Relaxed structures from a DFT study of interstitial Cl in Nb2O5 (C2/c)

They can include metastable forms and reference structures, such as a clean host or a free molecule. Learned potentials proposed many of the starting structures, and made any amorphous part.

A periodic cell (ClNb20O50, charge -1), relaxed in r2SCAN:
71
Lattice="6.3972 -7.3394 0.0298 -7.8231 -2.4465 5.3619 -4.9713 -7.3394 -5.4214" pbc="T T T"
Nb -0.694 -13.568 -4.059
Nb -3.494 -11.027 -4.074
O -5.31 -6.934 -4.081
Nb -3.527 -6.191 -4.082
O -1.728 -15.102 -3.423
O -1.703 -10.188 -3.421
O -4.25 -9.537 -2.9
O 2.176 -12.047 -2.799
O -0.676 -12.521 -2.561
O -7.077 -10.098 -2.565
O -1.141 -7.732 -2.43
O -3.203 -11.902 -2.046
O 3.187 -9.486 -2.004
O -3.385 -6.951 -1.972
O -5.991 -12.742 -1.725
O 0.387 -5.496 -1.451
Nb -4.239 -13.416 -1.411
Nb -1.397 -10.98 -1.378
Nb -7.835 -8.543 -1.436
Nb -4.267 -8.529 -1.364
O -6.062 -7.818 -1.398
Nb -1.412 -6.164 -1.364
Nb 2.189 -11.034 -1.286
O 0.395 -10.285 -1.35
Nb 2.237 -6.028 -1.303
O -2.451 -14.364 -0.734
O -8.855 -11.874 -0.733
O -2.472 -9.471 -0.699
O -2.429 -4.574 -0.679
O 3.915 -7.13 -0.646
O 1.43 -7.662 -0.254
O -5.009 -14.941 -0.201
O -5.037 -10.104 -0.186
O -4.973 -5.199 -0.169
O 1.438 -2.748 -0.211
O -7.955 -14.697 -0.075
O -1.38 -11.988 0.136
O -7.856 -9.553 0.09
O -1.423 -7.072 0.226
O -1.383 -2.232 0.187
O -3.902 -12.586 0.625
O -10.338 -10.151 0.627
O -3.942 -7.721 0.651
O 2.437 -5.295 0.719
O -3.911 -2.836 0.681
Cl -6.688 -12.735 0.856
Nb -8.471 -11.03 1.314
O -0.352 -9.358 1.316
Nb -2.14 -8.648 1.321
Nb 1.431 -8.623 1.292
O -6.79 -6.898 1.267
Nb -5.019 -6.22 1.346
Nb -8.612 -6.148 1.282
O -0.303 -4.454 1.28
Nb -2.098 -3.792 1.347
Nb -4.982 -10.941 1.426
O -3.078 -10.268 1.961
O -9.566 -7.731 1.954
O -3.173 -5.288 2.012
O -6.805 -10.664 2.168
O -5.191 -9.153 2.435
O -5.716 -4.607 2.449
O 0.774 -7.123 2.495
O -2.191 -7.67 2.851
O -8.5 -5.244 2.86
O -4.655 -2.121 3.328
O -4.698 -6.826 3.413
Nb -2.822 -11.043 4.045
Nb -2.834 -6.074 4.011
Nb -5.668 -3.642 3.989
O -1.062 -10.255 4.052

A periodic cell (ClNb48O120, charge -1), relaxed in r2SCAN:
169
Lattice="-12.7944 0 -0.0595 -3.5454 7.3394 -10.813 -3.5454 -7.3394 -10.813" pbc="T T T"
O -17.426 -0.359 -20.974
O -7.444 0.458 -20.261
O -10.269 -0.391 -19.635
O -12.78 0.279 -19.151
O -15.604 -0.283 -18.759
O -11.747 -2.079 -18.253
O -18.117 0.339 -18.269
Nb -9.951 -1.181 -17.582
Nb -6.376 -1.181 -17.572
O -8.162 -0.449 -17.578
Nb -16.331 1.261 -17.609
Nb -12.767 1.27 -17.62
O -14.55 1.994 -17.603
O -17.354 -2.053 -16.937
O -10.969 0.368 -16.947
O -17.346 2.806 -16.929
O -13.481 -0.267 -16.453
O -7.088 -2.723 -16.414
O -7.102 2.167 -16.375
O -16.336 0.297 -16.061
O -9.944 2.72 -16.088
O -9.937 -2.16 -16.048
O -12.463 2.091 -15.571
O -12.459 -2.801 -15.55
O -6.064 -0.368 -15.517
O -15.259 -1.969 -14.974
O -8.874 -4.438 -14.914
Nb -10.668 -3.719 -14.899
Nb -7.1 -3.7 -14.869
Nb -17.046 -1.268 -14.916
Nb -13.47 -1.252 -14.919
O -8.889 0.442 -14.893
Nb -10.664 1.204 -14.902
Nb -7.106 1.152 -14.859
O -15.264 2.888 -14.898
Nb -17.039 3.613 -14.909
Nb -13.478 3.637 -14.91
O -5.3 -2.804 -14.182
O -11.68 -0.341 -14.25
O -5.29 2.079 -14.201
O -11.687 4.527 -14.234
O -14.13 -4.642 -13.71
O -7.819 -2.152 -13.725
O -14.209 0.272 -13.737
O -7.825 2.711 -13.712
O -14.214 5.159 -13.727
O -17.053 -5.173 -13.405
O -10.656 -2.719 -13.368
O -17.042 -0.27 -13.388
O -10.653 2.177 -13.361
O -17.043 4.589 -13.366
O -6.795 -4.52 -12.86
O -13.166 -2.07 -12.877
O -13.176 2.798 -12.859
O -6.78 5.233 -12.858
O -6.785 0.362 -12.845
O -15.944 -2.936 -12.526
Nb -11.374 -6.08 -12.176
Nb -7.798 -6.068 -12.186
O -9.585 -5.355 -12.206
Nb -14.184 -3.592 -12.197
Nb -4.96 -3.616 -12.188
Nb -11.363 -1.177 -12.196
Nb -7.804 -1.181 -12.174
O -9.585 -0.436 -12.193
Nb -14.197 1.262 -12.205
Nb -4.981 1.291 -12.193
O -15.982 1.996 -12.216
Nb -11.38 3.714 -12.187
Nb -7.81 3.713 -12.191
O -9.594 4.443 -12.193
Nb -4.981 6.126 -12.166
Nb -14.208 6.159 -12.202
O -12.382 -4.541 -11.534
O -6.023 -2.092 -11.511
O -12.415 0.353 -11.532
O -6.003 2.809 -11.517
O -12.399 5.25 -11.53
O -14.942 -5.125 -11.006
O -8.53 -2.723 -11.038
O -14.968 -0.275 -11.016
O -8.531 2.177 -11.021
O -14.918 4.628 -11.017
O -8.566 7.047 -11.038
O -5.112 -4.886 -10.854
O -11.326 -2.154 -10.669
O -5.027 0.261 -10.683
O -11.359 2.72 -10.659
O -11.358 -7.06 -10.638
O -4.965 5.157 -10.622
O -13.85 -2.759 -10.19
O -13.865 2.12 -10.191
O -7.545 -5.278 -10.137
O -7.504 -0.34 -10.144
O -7.486 4.534 -10.144
Cl -3.857 -2.925 -9.884
Nb -14.9 -6.167 -9.503
Nb -5.703 -6.195 -9.486
O -10.314 -4.381 -9.495
Nb -12.131 -3.672 -9.498
Nb -8.516 -3.696 -9.492
O -10.313 0.473 -9.498
Nb -12.092 1.181 -9.491
Nb -8.518 1.188 -9.487
O -3.9 2.909 -9.466
Nb -14.909 3.629 -9.491
Nb -5.694 3.626 -9.457
O -10.303 5.333 -9.489
Nb -12.078 6.072 -9.484
Nb -8.522 6.073 -9.503
Nb -5.648 -1.218 -9.442
Nb -14.94 -1.126 -9.403
O -13.026 -0.439 -8.867
O -13.096 -5.259 -8.838
O -6.704 -2.821 -8.828
O -6.73 2.095 -8.818
O -13.101 4.541 -8.832
O -3.968 -0.834 -8.606
O -15.125 0.669 -8.402
O -9.259 2.778 -8.368
O -9.213 -2.133 -8.323
O -2.846 5.206 -8.311
O -2.779 -4.713 -8.172
O -5.683 -5.159 -7.985
O -12.131 2.166 -7.952
O -12.075 -2.753 -7.92
O -5.674 4.606 -7.923
O -6.137 -0.348 -7.844
O -8.208 -4.526 -7.452
O -14.606 -2.085 -7.453
O -8.388 0.476 -7.387
O -14.628 2.979 -7.376
O -4.61 1.895 -6.856
Nb -6.408 -3.609 -6.806
O -4.605 -2.926 -6.78
Nb -12.789 -1.202 -6.783
Nb -9.222 -1.151 -6.786
O -11.032 -0.462 -6.773
Nb -6.411 1.228 -6.769
Nb -12.781 3.737 -6.771
Nb -9.211 3.703 -6.804
O -10.994 4.453 -6.794
Nb -2.815 -3.641 -6.694
Nb -2.755 1.342 -6.723
O -7.437 -2.085 -6.112
O -13.784 0.364 -6.11
O -7.436 2.822 -6.121
O -9.967 -2.719 -5.62
O -3.506 -0.277 -5.645
O -9.957 2.178 -5.618
O -12.787 -2.173 -5.236
O -6.416 0.312 -5.181
O -12.766 2.728 -5.249
O -2.516 -2.811 -4.703
O -8.919 -0.368 -4.727
O -2.505 2.106 -4.703
O -5.32 -1.976 -4.09
Nb -7.113 -1.256 -4.067
Nb -3.538 -1.235 -4.088
O -11.706 0.439 -4.068
Nb -13.483 1.162 -4.103
Nb -9.929 1.196 -4.083
O -1.734 -0.376 -3.398
O -8.108 2.066 -3.423
O -4.258 0.287 -2.922
O -7.11 -0.305 -2.514
O -9.621 0.347 -2.03
O -12.448 -0.455 -1.396
O -2.532 0.255 -0.715

A periodic cell (ClNb48O120, charge +3), relaxed in r2SCAN:
169
Lattice="-12.7944 0 -0.0595 -3.5454 7.3394 -10.813 -3.5454 -7.3394 -10.813" pbc="T T T"
O -17.414 -0.378 -20.95
O -7.385 0.489 -20.333
O -10.229 -0.366 -19.645
O -12.763 0.282 -19.172
O -15.589 -0.288 -18.708
O -11.747 -2.082 -18.266
O -18.106 0.364 -18.23
Nb -9.921 -1.204 -17.599
O -8.143 -0.456 -17.587
Nb -12.738 1.245 -17.629
O -14.515 1.997 -17.559
Nb -6.367 -1.199 -17.541
Nb -16.292 1.282 -17.538
O -17.355 -2.091 -16.941
O -10.952 0.349 -16.943
O -17.345 2.816 -16.929
O -13.477 -0.304 -16.478
O -7.086 -2.733 -16.399
O -7.077 2.151 -16.401
O -9.934 -2.177 -16.055
O -9.927 2.699 -16.058
O -16.311 0.271 -16.017
O -12.457 -2.814 -15.554
O -12.443 2.057 -15.566
O -6.045 -0.388 -15.503
O -8.869 -4.438 -14.884
Nb -10.663 -3.699 -14.88
Nb -7.086 -3.74 -14.875
O -15.255 -2.009 -14.891
Nb -17.032 -1.289 -14.902
Nb -13.475 -1.257 -14.931
O -8.85 0.413 -14.893
Nb -10.625 1.123 -14.93
Nb -7.063 1.16 -14.876
O -15.282 2.905 -14.913
Nb -17.056 3.626 -14.912
Nb -13.47 3.571 -14.931
O -11.673 -0.377 -14.256
O -11.692 4.497 -14.25
O -5.233 -2.899 -14.197
O -5.279 2.091 -14.193
O -14.202 0.29 -13.779
O -14.182 5.16 -13.764
O -14.165 -4.609 -13.689
O -7.757 -2.181 -13.697
O -7.832 2.686 -13.718
O -17.084 -5.445 -13.368
O -10.625 2.114 -13.365
O -17.006 4.626 -13.363
O -10.654 -2.724 -13.345
O -17.065 -0.327 -13.348
O -13.168 -2.05 -12.855
O -13.179 2.796 -12.873
O -6.869 5.207 -12.854
O -6.752 -4.553 -12.849
O -6.777 0.362 -12.816
Cl -16.092 -6.144 -12.34
Nb -11.358 -6.109 -12.201
Nb -7.797 -6.108 -12.188
O -9.573 -5.379 -12.202
Nb -14.15 -3.573 -12.176
Nb -5.081 -3.524 -12.157
O -15.999 -3.043 -12.237
Nb -11.376 -1.173 -12.174
Nb -7.837 -1.156 -12.186
O -9.594 -0.423 -12.212
Nb -14.213 1.24 -12.226
O -15.99 1.987 -12.222
Nb -11.331 3.587 -12.241
O -9.598 4.426 -12.198
Nb -14.001 6.013 -12.187
Nb -5.228 5.966 -12.193
Nb -4.972 1.244 -12.146
Nb -7.876 3.571 -12.134
O -12.361 5.219 -11.567
O -12.326 -4.512 -11.542
O -5.984 -2.025 -11.476
O -12.404 0.366 -11.543
O -6.005 2.796 -11.511
O -14.923 -0.301 -11.079
O -15.016 4.689 -11.055
O -8.487 -2.728 -11.034
O -8.564 2.107 -11.01
O -8.49 7.038 -11.043
O -14.717 -5.078 -10.847
O -11.372 -7.072 -10.65
O -5.007 -4.606 -10.679
O -11.356 2.709 -10.653
O -11.325 -2.161 -10.649
O -4.976 0.3 -10.584
O -4.992 5.157 -10.604
O -7.471 -5.274 -10.162
O -13.833 -2.775 -10.159
O -13.898 2.116 -10.181
O -7.506 -0.376 -10.116
O -7.495 4.499 -10.137
Nb -12.03 -3.785 -9.559
Nb -5.659 -6.163 -9.479
O -10.257 -4.46 -9.499
Nb -8.46 -3.713 -9.498
O -3.909 -2.005 -9.472
Nb -14.918 -1.275 -9.528
O -10.334 0.433 -9.483
Nb -12.124 1.184 -9.489
O -3.898 2.909 -9.456
Nb -14.926 3.652 -9.526
O -10.287 5.348 -9.487
Nb -8.503 6.058 -9.494
Nb -14.837 -6.189 -9.368
Nb -5.675 -1.235 -9.42
Nb -8.558 1.121 -9.435
Nb -5.716 3.575 -9.444
Nb -12.067 6.094 -9.43
O -13.117 -0.374 -8.862
O -13.107 4.536 -8.851
O -13.024 -5.264 -8.765
O -6.699 -2.806 -8.816
O -6.735 2.057 -8.811
O -2.872 0.294 -8.359
O -9.229 -2.18 -8.332
O -9.244 2.71 -8.315
O -2.821 5.186 -8.281
O -2.831 -4.633 -8.239
O -5.657 -5.169 -7.955
O -12.008 -2.787 -7.975
O -12.105 2.159 -7.952
O -5.679 -0.289 -7.871
O -5.688 4.59 -7.929
O -8.179 -4.54 -7.455
O -14.599 -2.098 -7.498
O -14.627 2.815 -7.491
O -8.22 0.351 -7.434
Nb -12.733 -1.343 -6.913
Nb -6.397 -3.639 -6.768
O -4.615 -2.895 -6.757
Nb -9.246 -1.224 -6.784
O -11.019 -0.462 -6.803
Nb -2.929 1.305 -6.85
O -4.676 2.033 -6.811
Nb -12.803 3.707 -6.793
Nb -9.229 3.728 -6.8
O -11.024 4.432 -6.79
Nb -2.839 -3.622 -6.731
Nb -6.459 1.254 -6.741
O -13.82 0.325 -6.291
O -7.434 -2.094 -6.117
O -7.452 2.808 -6.11
O -3.566 -0.269 -5.675
O -9.954 -2.752 -5.637
O -9.961 2.178 -5.616
O -12.812 -2.149 -5.274
O -12.821 2.715 -5.255
O -6.417 0.29 -5.201
O -2.522 2.049 -4.76
O -2.535 -2.807 -4.702
O -8.944 -0.362 -4.735
Nb -13.566 0.953 -4.499
O -5.365 -2.005 -4.109
Nb -7.15 -1.286 -4.079
Nb -3.601 -1.256 -4.146
O -11.774 0.495 -4.111
Nb -9.927 1.21 -4.089
O -1.755 -0.418 -3.482
O -8.139 2.068 -3.421
O -4.242 0.256 -2.926
O -7.141 -0.313 -2.527
O -9.682 0.353 -2.015
O -12.538 -0.422 -1.59
O -2.415 0.326 -0.73

A periodic cell (ClNb20O50, charge +5), relaxed in r2SCAN:
71
Lattice="6.3972 -7.3394 0.0298 -7.8231 -2.4465 5.3619 -4.9713 -7.3394 -5.4214" pbc="T T T"
Nb -0.541 -13.372 -4.072
O -5.25 -6.89 -4.081
Nb -3.472 -6.123 -4.122
Nb -3.683 -10.947 -3.984
O -1.704 -15.001 -3.512
O -1.752 -10.246 -3.334
O 2.211 -11.929 -2.937
O -4.3 -9.464 -2.902
O -0.735 -7.661 -2.588
O -0.678 -12.54 -2.477
O -7.12 -10.103 -2.497
O -3.235 -11.901 -2.017
O 3.088 -9.324 -2.043
O -3.208 -6.971 -2.036
Nb -7.884 -8.345 -1.789
Nb -4.269 -13.477 -1.506
O -6.022 -12.676 -1.418
Nb 2.146 -10.933 -1.407
O 0.342 -10.271 -1.384
O -6.091 -7.815 -1.416
O 0.379 -5.392 -1.402
Nb -1.434 -10.984 -1.308
Nb -4.27 -8.466 -1.334
Nb -1.493 -6.087 -1.317
Nb 2.18 -5.868 -0.989
O -2.455 -14.349 -0.761
O -8.8 -11.805 -0.768
O -2.479 -9.458 -0.701
O 3.938 -6.901 -0.674
O -2.454 -4.515 -0.724
O -4.957 -14.973 -0.288
O 1.417 -7.659 -0.336
O -4.96 -5.176 -0.251
O -4.974 -10.064 -0.239
O 1.468 -2.687 -0.133
O -7.806 -14.299 0.189
O -1.3 -12.029 0.222
O -1.448 -7.06 0.203
O -1.442 -2.101 0.182
O -7.515 -9.286 0.377
O -3.991 -12.623 0.593
O -10.232 -10.111 0.575
O -3.979 -7.686 0.647
O -3.963 -2.811 0.634
O 2.421 -5.219 0.769
Nb 1.308 -8.643 1.204
O -6.788 -7.095 1.207
O -6.783 -11.699 1.293
Nb -8.669 -11.236 1.303
Nb -4.978 -11.098 1.254
O -0.431 -9.393 1.259
Nb -2.194 -8.597 1.346
Nb -8.704 -5.991 1.262
Nb -4.814 -6.02 1.326
O -0.403 -4.465 1.29
Nb -2.132 -3.593 1.292
Cl -7.193 -8.592 1.658
O -9.481 -7.692 1.908
O -3.313 -10.087 2.009
O -3.161 -5.235 1.964
O -5.886 -9.181 2.185
O 0.72 -7.094 2.37
O -5.794 -4.694 2.48
O -8.627 -5.142 2.842
O -2.152 -7.601 2.875
O -4.658 -2.097 3.288
O -4.675 -6.973 3.381
Nb -2.892 -10.892 4.02
O -1.09 -10.242 3.999
Nb -2.81 -6.031 4
Nb -5.701 -3.621 3.978

A periodic cell (ClNb48O120, charge +5), relaxed in r2SCAN:
169
Lattice="-12.7944 0 -0.0595 -3.5454 7.3394 -10.813 -3.5454 -7.3394 -10.813" pbc="T T T"
O -17.427 -0.376 -20.977
O -7.453 0.41 -20.288
O -10.26 -0.374 -19.65
O -12.765 0.307 -19.184
O -15.633 -0.329 -18.724
O -11.753 -2.12 -18.276
O -18.163 0.366 -18.267
Nb -9.988 -1.186 -17.581
O -8.195 -0.441 -17.583
Nb -16.349 1.208 -17.55
Nb -12.79 1.295 -17.648
O -14.58 1.979 -17.641
Nb -6.42 -1.139 -17.521
O -17.382 -2.068 -16.967
O -10.977 0.403 -16.983
O -17.358 2.792 -16.965
O -13.505 -0.279 -16.504
O -7.1 -2.726 -16.417
O -7.101 2.177 -16.422
O -9.904 2.823 -16.109
O -9.972 -2.144 -16.031
O -16.328 0.28 -15.997
O -12.47 -2.809 -15.56
O -12.466 2.108 -15.615
O -6.075 -0.362 -15.526
O -15.314 -2.031 -14.961
Nb -13.572 -1.296 -15.001
Nb -10.591 1.361 -15.039
O -8.889 -4.431 -14.88
Nb -10.657 -3.685 -14.862
Nb -7.091 -3.729 -14.89
Nb -17.106 -1.271 -14.885
O -8.885 0.469 -14.927
Nb -7.107 1.201 -14.87
O -15.245 2.905 -14.931
Nb -17.048 3.601 -14.91
Nb -13.482 3.649 -14.944
O -11.65 -0.315 -14.338
O -11.656 4.537 -14.25
O -5.3 -2.831 -14.202
O -5.281 2.069 -14.208
O -14.199 0.26 -13.816
O -14.162 5.199 -13.786
O -14.22 -4.511 -13.703
O -7.799 -2.171 -13.733
O -7.801 2.73 -13.722
O -17.022 -5.163 -13.379
O -10.656 2.173 -13.407
O -17.034 4.616 -13.391
O -10.661 -2.724 -13.292
O -17.062 -0.314 -13.342
O -13.149 -2.034 -12.867
O -13.173 2.795 -12.89
O -6.767 -4.548 -12.843
O -6.782 0.36 -12.839
O -6.751 5.266 -12.843
Nb -11.376 -0.949 -12.577
Nb -7.786 -6.125 -12.253
Nb -14.237 1.264 -12.302
O -16.002 1.993 -12.281
Nb -11.336 -6.063 -12.178
O -9.557 -5.353 -12.172
Nb -4.988 -3.648 -12.16
O -15.976 -2.88 -12.177
Nb -7.778 -1.21 -12.193
O -9.596 -0.455 -12.207
Nb -4.996 1.274 -12.173
Nb -11.359 3.709 -12.214
Nb -7.774 3.753 -12.206
O -9.591 4.429 -12.214
Nb -14.157 6.161 -12.237
Nb -4.925 6.192 -12.214
Nb -14.196 -3.512 -12.118
O -12.385 0.362 -11.587
O -12.31 -4.437 -11.504
O -5.988 -2.079 -11.509
O -6 2.82 -11.521
O -12.384 5.232 -11.548
O -14.893 -0.256 -11.07
O -14.93 4.638 -11.078
O -8.505 7.024 -11.078
O -14.839 -5.134 -11.005
O -8.482 -2.75 -11.041
O -8.508 2.169 -11.028
O -11.27 2.664 -10.684
O -11.375 -7.023 -10.624
O -4.988 -4.623 -10.625
O -4.973 0.304 -10.61
O -4.929 5.22 -10.635
O -11.031 -1.926 -10.43
O -7.501 -5.319 -10.192
O -13.77 -2.749 -10.175
O -13.954 2.133 -10.193
O -7.5 -0.344 -10.15
O -7.487 4.527 -10.149
Nb -8.435 -3.828 -9.558
O -10.304 0.247 -9.603
Nb -12.318 1.397 -9.559
Nb -14.934 -6.207 -9.526
Nb -5.674 -6.203 -9.48
O -10.288 -4.363 -9.483
Nb -12.153 -3.9 -9.481
O -3.88 -1.969 -9.468
Nb -14.904 -1.207 -9.515
Nb -5.657 -1.215 -9.492
Nb -8.286 1.306 -9.465
O -3.902 2.904 -9.47
Nb -14.985 3.783 -9.478
Nb -5.633 3.752 -9.517
O -10.3 5.34 -9.505
Nb -12.075 6.086 -9.479
Nb -8.525 6.083 -9.517
Cl -10.683 -1.205 -9.162
O -13.046 -0.318 -8.882
O -13.107 4.527 -8.855
O -13.092 -5.356 -8.801
O -6.809 -2.744 -8.826
O -6.665 2.108 -8.822
O -9.409 -1.809 -8.636
O -2.804 -4.628 -8.309
O -2.784 0.301 -8.318
O -9.319 2.63 -8.328
O -2.877 5.236 -8.302
O -5.743 -5.141 -7.985
O -12.094 -2.767 -8.006
O -12.073 2.183 -7.96
O -5.693 -0.26 -7.937
O -5.669 4.625 -7.925
O -8.272 -4.43 -7.5
O -14.573 -2.085 -7.485
O -14.593 2.83 -7.479
O -8.206 0.36 -7.412
Nb -6.39 -3.537 -6.887
Nb -2.813 -3.662 -6.769
O -4.609 -2.885 -6.831
Nb -12.843 -1.219 -6.786
O -10.971 -0.497 -6.806
Nb -2.799 1.291 -6.764
Nb -9.227 3.677 -6.812
Nb -12.809 3.762 -6.788
O -10.992 4.422 -6.788
Nb -6.358 1.262 -6.712
O -4.59 1.991 -6.738
Nb -9.175 -0.964 -6.387
O -13.792 0.355 -6.16
O -7.431 -2.041 -6.118
O -7.415 2.79 -6.118
O -9.923 -2.732 -5.705
O -3.517 -0.308 -5.655
O -9.931 2.159 -5.601
O -12.769 -2.176 -5.259
O -12.788 2.737 -5.272
O -6.386 0.255 -5.195
O -2.481 -2.822 -4.74
O -2.511 2.069 -4.732
O -8.929 -0.313 -4.638
Nb -3.466 -1.258 -4.109
O -11.703 0.47 -4.076
Nb -13.483 1.217 -4.115
O -5.257 -2.037 -4.036
Nb -6.989 -1.297 -4
Nb -10.005 1.369 -3.959
O -1.717 -0.358 -3.407
O -8.118 2.105 -3.385
O -4.262 0.282 -2.993
O -7.065 -0.287 -2.489
O -9.613 0.405 -2.017
O -12.401 -0.434 -1.414
O -2.435 0.365 -0.725

A periodic cell (ClNb20O50, atomic moments summing to 0.9 μB), relaxed in r2SCAN:
71
Lattice="6.3972 -7.3394 0.0298 -7.8231 -2.4465 5.3619 -4.9713 -7.3394 -5.4214" pbc="T T T"
Nb -0.688 -13.516 -4.087
Nb -3.579 -11.118 -4.071
O -5.311 -6.919 -4.098
Nb -3.535 -6.171 -4.115
O -1.67 -15.121 -3.428
O -1.749 -10.184 -3.395
O -4.293 -9.52 -2.959
O 2.187 -12.01 -2.897
O -0.745 -12.545 -2.56
O -7.066 -10.113 -2.538
O -0.687 -7.66 -2.505
O -3.225 -7.012 -2.052
O -3.257 -11.774 -2.014
O 3.186 -9.453 -2.02
O 0.392 -10.3 -1.631
O -6.023 -12.766 -1.437
Nb -1.428 -10.961 -1.401
Nb 2.163 -10.977 -1.381
Nb -7.802 -8.593 -1.353
Nb -4.258 -8.54 -1.431
O -6.041 -7.804 -1.377
Nb -1.431 -6.102 -1.378
Nb 2.145 -6.085 -1.354
O 0.346 -5.381 -1.358
Nb -4.193 -13.373 -1.33
O -2.476 -14.433 -0.691
O -8.827 -11.891 -0.702
O -2.483 -9.431 -0.731
O 3.935 -7.019 -0.687
O -2.451 -4.58 -0.728
O -4.973 -14.998 -0.275
O -4.969 -10.086 -0.246
O 1.382 -7.678 -0.188
O -5.011 -5.135 -0.184
O 1.437 -2.756 -0.157
O -1.515 -12.208 -0.036
O -1.385 -2.202 0.147
O -7.81 -14.412 0.166
O -7.782 -9.548 0.19
O -1.432 -7.109 0.157
O -3.888 -2.806 0.626
O -3.952 -12.625 0.679
O -10.312 -10.177 0.654
O -3.949 -7.707 0.656
O 2.453 -5.297 0.682
Cl -0.347 -10.287 0.973
O -6.724 -11.808 1.259
Nb -8.509 -11.107 1.335
Nb -4.953 -11.043 1.303
Nb -2.185 -8.573 1.326
O -6.739 -6.923 1.319
Nb -8.527 -6.223 1.294
Nb -4.967 -6.164 1.325
O -0.382 -4.473 1.295
Nb -2.176 -3.717 1.327
Nb 1.521 -8.53 1.401
O -9.546 -7.755 1.949
O -3.163 -10.161 1.968
O -3.169 -5.271 1.991
O -0.331 -8.463 2.158
O -5.687 -9.538 2.476
O 1.033 -6.8 2.467
O -5.644 -4.716 2.586
O -8.506 -5.165 2.785
O -2.431 -7.651 2.9
O -4.741 -6.974 3.405
O -4.604 -2.151 3.375
Nb -2.834 -10.999 4.017
Nb -2.848 -6.09 4.042
O -1.047 -10.286 4.054
Nb -5.652 -3.661 4.08

A periodic cell (ClNb20O50, charge +5), relaxed in HSE06:
71
Lattice="6.3972 -7.3394 0.0298 -7.8231 -2.4465 5.3619 -4.9713 -7.3394 -5.4214" pbc="T T T"
Cl -4.738 -8.979 -4.587
Nb -0.665 -13.455 -4.033
Nb -3.48 -6.026 -3.959
O -5.299 -6.697 -3.923
Nb -3.501 -11.455 -3.759
O -1.691 -14.984 -3.394
O -1.916 -10.122 -3.347
O -4.544 -9.437 -3.18
O 2.197 -11.881 -2.779
O -0.842 -12.407 -2.593
O -7.174 -10.079 -2.566
O -0.787 -7.592 -2.584
O 3.213 -9.382 -2.011
O -3.256 -6.993 -2.014
O -3.342 -11.848 -1.941
Nb -7.806 -8.508 -1.351
O -5.996 -7.875 -1.357
Nb 2.186 -6.108 -1.43
Nb -1.379 -5.972 -1.406
O 0.394 -5.424 -1.395
Nb -4.323 -13.548 -1.286
O -6.084 -12.8 -1.344
Nb -1.368 -10.879 -1.339
Nb 2.217 -10.898 -1.287
O 0.393 -10.268 -1.302
Nb -4.209 -8.318 -1.04
O -2.471 -14.344 -0.688
O -9.02 -11.917 -0.719
O -2.45 -9.374 -0.698
O 3.997 -6.995 -0.697
O -2.372 -4.464 -0.676
O -5.002 -14.999 -0.176
O -4.958 -10.073 -0.243
O 1.495 -7.606 -0.206
O -4.904 -5.066 -0.095
O -7.902 -14.413 0.107
O -1.475 -11.903 0.126
O -7.931 -9.534 0.084
O -1.433 -6.979 0.121
O 1.14 -2.617 0.089
O -1.153 -2.01 0.405
O -10.426 -10.106 0.648
O 2.412 -5.287 0.634
O -3.994 -12.568 0.671
O -3.992 -7.61 0.654
O -3.784 -2.706 0.659
O -6.863 -11.705 1.243
Nb -5.112 -11.073 1.222
Nb -8.673 -11.045 1.324
Nb 1.566 -8.491 1.321
Nb -1.942 -8.436 1.27
O -6.794 -6.769 1.27
Nb -8.569 -6.05 1.262
O -0.251 -9.177 1.385
Nb -5.089 -6.009 1.402
O -0.345 -4.418 1.384
Nb -2.217 -3.796 1.424
O -3.076 -10.047 1.93
O -9.565 -7.647 1.994
O -3.192 -5.236 2.067
O -5.614 -9.538 2.444
O 0.791 -6.967 2.524
O -5.711 -4.559 2.553
O -2.157 -7.565 2.808
O -8.563 -5.151 2.804
O -4.685 -6.999 3.332
O -4.658 -2.032 3.328
Nb -2.896 -10.747 3.628
Nb -2.897 -6.091 4.043
Nb -5.569 -3.482 3.993
O -1.088 -10.36 4.062

A periodic cell (ClNb20O50, charge +4, net moment 1 μB), relaxed in HSE06:
71
Lattice="6.3972 -7.3394 0.0298 -7.8231 -2.4465 5.3619 -4.9713 -7.3394 -5.4214" pbc="T T T"
Nb -0.768 -13.548 -4.156
Nb -3.651 -11.116 -4.093
O -5.376 -6.798 -4.081
Nb -3.583 -6.158 -4.059
O -1.717 -10.074 -3.478
O -1.75 -15.032 -3.401
O 2.153 -11.964 -2.786
O -4.205 -9.572 -2.844
O -0.773 -12.419 -2.667
O -7.175 -10.107 -2.615
O -0.779 -7.644 -2.536
O -3.184 -11.85 -2.047
O 3.157 -9.423 -2.039
O -3.28 -7.025 -2.013
Nb -1.486 -10.643 -1.721
Nb -7.887 -8.579 -1.473
O -6.065 -7.941 -1.479
Nb -4.148 -13.403 -1.352
Nb 2.217 -10.871 -1.383
O 0.323 -10.33 -1.383
Nb -4.285 -8.558 -1.383
O -5.949 -12.736 -1.297
Nb -1.526 -6.149 -1.308
O 0.275 -5.492 -1.323
Nb 1.997 -6.256 -1.216
O -2.355 -14.318 -0.698
O -8.824 -11.873 -0.708
O -2.429 -9.433 -0.657
Cl -6.534 -5.673 -0.681
O -2.602 -4.606 -0.669
O 3.923 -7.016 -0.625
O -4.925 -10.039 -0.157
O -5.165 -5.269 -0.197
O -4.873 -14.896 -0.095
O 1.388 -7.709 -0.108
O 1.427 -2.736 -0.12
O -1.149 -12.046 -0.032
O -7.839 -14.404 0.115
O -7.813 -9.435 0.122
O -1.529 -2.221 0.108
O -1.508 -7.089 0.192
O -10.344 -10.09 0.646
O -3.794 -12.517 0.681
O -4.017 -7.681 0.718
O 2.385 -5.267 0.697
O -4.04 -2.853 0.671
Nb -8.481 -10.881 1.227
O -6.731 -11.647 1.305
Nb -4.945 -11.002 1.332
O -0.438 -4.4 1.301
Nb -2.237 -3.731 1.308
O -0.395 -9.259 1.425
Nb 1.378 -8.675 1.442
Nb -2.18 -8.579 1.413
O -6.747 -6.753 1.408
Nb -8.667 -6.229 1.418
Nb -4.912 -6.388 1.787
O -3.164 -10.11 2.046
O -3.235 -5.274 2.037
O -9.584 -7.704 2.051
O -5.668 -9.528 2.565
O 0.762 -7.074 2.61
O -5.673 -4.625 2.572
O -8.575 -5.161 2.828
O -2.21 -7.562 2.876
O -4.666 -2.116 3.37
O -4.73 -7.058 3.491
Nb -2.822 -10.962 4.056
O -1.066 -10.32 4.111
Nb -2.735 -6.02 4.119
Nb -5.679 -3.693 4.083
